Relaxed structures: SnSSe

The amount of Bi in SnSSe was varied, by putting it in place of one Sn atom (next to 3 S and 3 Se) in cells of 36, 24 and 12 atoms. In each cell the atoms and the lattice relaxed.

SnSSe (Cm), relaxed in PBE+D3(BJ) (VASP):
{"group": "Cm", "cell": {"a": 13.001, "b": 7.506, "c": 5.921, "beta": 90.29}, "sites": [["S", "2a", 0.1678, 0, 0.2488], ["S", "2a", 0.3335, 0.5, 0.7588], ["S", "4b", 0.4164, 0.2499, 0.2516], ["Se", "2a", 0.1684, 0.5, 0.2777], ["Se", "2a", 0.3339, 0, 0.7297], ["Se", "4b", 0.0818, 0.2499, 0.7326], ["Sn", "2a", 0.4989, 0.5, 0.0067], ["Sn", "2a", 0.4992, 0, 0.0071], ["Sn", "4b", 0.251, 0.2499, 0.0014]]}

Bi substituting for Sn (next to 3 S and 3 Se) in SnSSe (Cm), 8.33% Bi, relaxed in PBE+D3(BJ) (VASP):
36
Lattice="6.5197 3.7747 -5.8682 -0.0179 -7.5375 -5.879 -6.5369 3.764 -5.8904" pbc="T T T"
Se -1.096 -1.878 -13.346
Se -1.088 1.892 -13.338
S 2.146 0.011 -13.171
Sn -3.301 -1.887 -11.768
Sn -6.527 -3.752 -11.724
Sn -0.03 -3.767 -11.711
Sn 3.225 -1.866 -11.729
Sn -0.005 0.001 -11.717
Sn 3.227 1.89 -11.736
Sn 0.004 3.77 -11.704
S -5.441 -1.873 -10.287
S 1.065 -1.887 -10.264
S -2.208 -0.016 -10.301
S 1.08 1.879 -10.261
S 1.083 5.659 -10.266
S 4.389 -3.652 -10.218
Se -2.238 -3.767 -10.131
Se 4.318 0.02 -10.102
Se -2.163 3.659 -10.05
Se -1.097 -5.648 -7.465
Se 2.147 -3.78 -7.484
Se -1.1 -1.892 -7.46
Se -4.372 -0.011 -7.479
Se -1.084 1.884 -7.476
Se 5.569 1.902 -7.506
Se 2.099 3.873 -7.525
S 2.097 -0.105 -7.358
S -4.366 3.769 -7.318
Sn 3.236 -1.903 -5.872
Sn -3.291 1.881 -5.886
Bi 3.251 1.885 -5.877
Sn -0.003 -3.769 -5.841
Sn -0.009 -0.018 -5.84
S 1.087 -1.894 -4.392
S -2.209 0 -4.415
S 0.95 1.872 -4.337

Bi substituting for Sn (next to 3 S and 3 Se) in SnSSe (Cm), 12.5% Bi, spin-polarized, relaxed in PBE+D3(BJ) (VASP):
24
Lattice="-0.0137 -7.5619 0.0005 6.5553 3.7928 0.0114 0.0247 -0.001 11.8194" pbc="T T T"
Sn 3.251 -1.892 0.026
Sn 0.012 -0.001 0.049
Sn -0.001 -3.794 0.064
S 0.998 -5.679 1.532
S 4.402 -3.688 1.519
S 1.092 -1.898 1.498
Se 4.384 -0.07 1.705
Se 2.181 -3.777 4.319
Se 5.481 -1.873 4.346
Se 5.485 1.907 4.341
S 2.192 0.011 4.492
Sn 3.264 -5.661 5.927
Sn 0.019 -3.775 5.947
Sn 3.271 -1.882 5.923
Sn 0.031 0.003 5.946
S 1.101 -5.664 7.393
S 4.363 -3.77 7.383
S 1.111 -1.886 7.381
Se 4.362 0.013 7.555
Se 2.122 -3.688 10.178
Se 5.625 1.89 10.199
Se 5.485 -1.882 10.257
S 2.142 -0.099 10.356
Bi 3.302 1.892 11.799

Bi substituting for Sn (next to 3 S and 3 Se) in SnSSe (Cm), 25% Bi, relaxed in PBE+D3(BJ) (VASP):
12
Lattice="0.0047 -0.0075 5.914 -0.0264 -7.602 0.0096 6.5932 3.8239 -0.0018" pbc="T T T"
Sn 3.266 -1.891 0.021
Sn 0.014 0.004 0.049
Sn -0.005 -3.806 0.062
S 0.99 -5.704 1.533
S 4.42 -3.699 1.514
S 1.1 -1.901 1.483
Se 4.41 -0.063 1.699
Se 2.113 -3.709 4.275
Se 5.486 -1.881 4.35
Se 5.631 1.916 4.284
S 2.131 -0.096 4.45
Bi 3.301 1.903 5.89
